Relaxed structures: Sr3AsSb

Hydrostatic pressure was applied to Sr3AsSb. The atoms and the lattice relaxed at each pressure.

Sr3AsSb (Pm-3m), unstable to distortion according to a learned potential, relaxed in PBEsol (Quantum ESPRESSO):
{"group": "Pm-3m", "cell": {"a": 5.756}, "sites": [["As", "1b", 0.5, 0.5, 0.5], ["Sb", "1a", 0, 0, 0], ["Sr", "3c", 0, 0.5, 0.5]]}

Sr3AsSb (Pm-3m), unstable to distortion according to a learned potential, relaxed in PBEsol+D3(BJ) (VASP):
{"group": "Pm-3m", "cell": {"a": 5.684}, "sites": [["As", "1b", 0.5, 0.5, 0.5], ["Sb", "1a", 0, 0, 0], ["Sr", "3c", 0, 0.5, 0.5]]}

Sr3AsSb (Pm-3m), unstable to distortion according to a learned potential, relaxed in revTPSS (VASP):
{"group": "Pm-3m", "cell": {"a": 5.826}, "sites": [["As", "1b", 0.5, 0.5, 0.5], ["Sb", "1a", 0, 0, 0], ["Sr", "3c", 0, 0.5, 0.5]]}

Sr3AsSb (Pm-3m), unstable to distortion according to a learned potential, relaxed in BLYP (SIESTA):
{"group": "Pm-3m", "cell": {"a": 5.916}, "sites": [["As", "1b", 0.5, 0.5, 0.5], ["Sb", "1a", 0, 0, 0], ["Sr", "3c", 0, 0.5, 0.5]]}

Sr3AsSb (Pm-3m), at 0.5 GPa, relaxed in PBEsol (Quantum ESPRESSO):
{"group": "Pm-3m", "cell": {"a": 5.727}, "sites": [["As", "1b", 0.5, 0.5, 0.5], ["Sb", "1a", 0, 0, 0], ["Sr", "3c", 0, 0.5, 0.5]]}

Sr3AsSb (Pm-3m), at 0.5 GPa, relaxed in PBEsol+D3(BJ) (VASP):
{"group": "Pm-3m", "cell": {"a": 5.658}, "sites": [["As", "1b", 0.5, 0.5, 0.5], ["Sb", "1a", 0, 0, 0], ["Sr", "3c", 0, 0.5, 0.5]]}

Sr3AsSb (Pm-3m), at 0.5 GPa, relaxed in revTPSS (VASP):
{"group": "Pm-3m", "cell": {"a": 5.795}, "sites": [["As", "1b", 0.5, 0.5, 0.5], ["Sb", "1a", 0, 0, 0], ["Sr", "3c", 0, 0.5, 0.5]]}

Sr3AsSb (Pm-3m), at 0.5 GPa, relaxed in BLYP (SIESTA):
{"group": "Pm-3m", "cell": {"a": 5.883}, "sites": [["As", "1b", 0.5, 0.5, 0.5], ["Sb", "1a", 0, 0, 0], ["Sr", "3c", 0, 0.5, 0.5]]}

Sr3AsSb (Pm-3m), at 1 GPa, relaxed in PBEsol (Quantum ESPRESSO):
{"group": "Pm-3m", "cell": {"a": 5.7}, "sites": [["As", "1b", 0.5, 0.5, 0.5], ["Sb", "1a", 0, 0, 0], ["Sr", "3c", 0, 0.5, 0.5]]}

Sr3AsSb (Pm-3m), at 1 GPa, relaxed in PBEsol+D3(BJ) (VASP):
{"group": "Pm-3m", "cell": {"a": 5.633}, "sites": [["As", "1b", 0.5, 0.5, 0.5], ["Sb", "1a", 0, 0, 0], ["Sr", "3c", 0, 0.5, 0.5]]}

Sr3AsSb (Pm-3m), at 1 GPa, relaxed in revTPSS (VASP):
{"group": "Pm-3m", "cell": {"a": 5.766}, "sites": [["As", "1b", 0.5, 0.5, 0.5], ["Sb", "1a", 0, 0, 0], ["Sr", "3c", 0, 0.5, 0.5]]}

Sr3AsSb (Pm-3m), at 1 GPa, relaxed in BLYP (SIESTA):
{"group": "Pm-3m", "cell": {"a": 5.852}, "sites": [["As", "1b", 0.5, 0.5, 0.5], ["Sb", "1a", 0, 0, 0], ["Sr", "3c", 0, 0.5, 0.5]]}

Sr3AsSb (Pm-3m), at 1.5 GPa, relaxed in PBEsol (Quantum ESPRESSO):
{"group": "Pm-3m", "cell": {"a": 5.673}, "sites": [["As", "1b", 0.5, 0.5, 0.5], ["Sb", "1a", 0, 0, 0], ["Sr", "3c", 0, 0.5, 0.5]]}

Sr3AsSb (Pm-3m), at 1.5 GPa, relaxed in PBEsol+D3(BJ) (VASP):
{"group": "Pm-3m", "cell": {"a": 5.609}, "sites": [["As", "1b", 0.5, 0.5, 0.5], ["Sb", "1a", 0, 0, 0], ["Sr", "3c", 0, 0.5, 0.5]]}

Sr3AsSb (Pm-3m), at 1.5 GPa, relaxed in revTPSS (VASP):
{"group": "Pm-3m", "cell": {"a": 5.738}, "sites": [["As", "1b", 0.5, 0.5, 0.5], ["Sb", "1a", 0, 0, 0], ["Sr", "3c", 0, 0.5, 0.5]]}

Sr3AsSb (Pm-3m), at 1.5 GPa, relaxed in BLYP (SIESTA):
{"group": "Pm-3m", "cell": {"a": 5.824}, "sites": [["As", "1b", 0.5, 0.5, 0.5], ["Sb", "1a", 0, 0, 0], ["Sr", "3c", 0, 0.5, 0.5]]}

Sr3AsSb (Pm-3m), at 2 GPa, relaxed in PBEsol (Quantum ESPRESSO):
{"group": "Pm-3m", "cell": {"a": 5.649}, "sites": [["As", "1b", 0.5, 0.5, 0.5], ["Sb", "1a", 0, 0, 0], ["Sr", "3c", 0, 0.5, 0.5]]}

Sr3AsSb (Pm-3m), at 2 GPa, relaxed in PBEsol+D3(BJ) (VASP):
{"group": "Pm-3m", "cell": {"a": 5.586}, "sites": [["As", "1b", 0.5, 0.5, 0.5], ["Sb", "1a", 0, 0, 0], ["Sr", "3c", 0, 0.5, 0.5]]}

Sr3AsSb (Pm-3m), at 2 GPa, relaxed in revTPSS (VASP):
{"group": "Pm-3m", "cell": {"a": 5.712}, "sites": [["As", "1b", 0.5, 0.5, 0.5], ["Sb", "1a", 0, 0, 0], ["Sr", "3c", 0, 0.5, 0.5]]}

Sr3AsSb (Pm-3m), at 2 GPa, relaxed in BLYP (SIESTA):
{"group": "Pm-3m", "cell": {"a": 5.796}, "sites": [["As", "1b", 0.5, 0.5, 0.5], ["Sb", "1a", 0, 0, 0], ["Sr", "3c", 0, 0.5, 0.5]]}
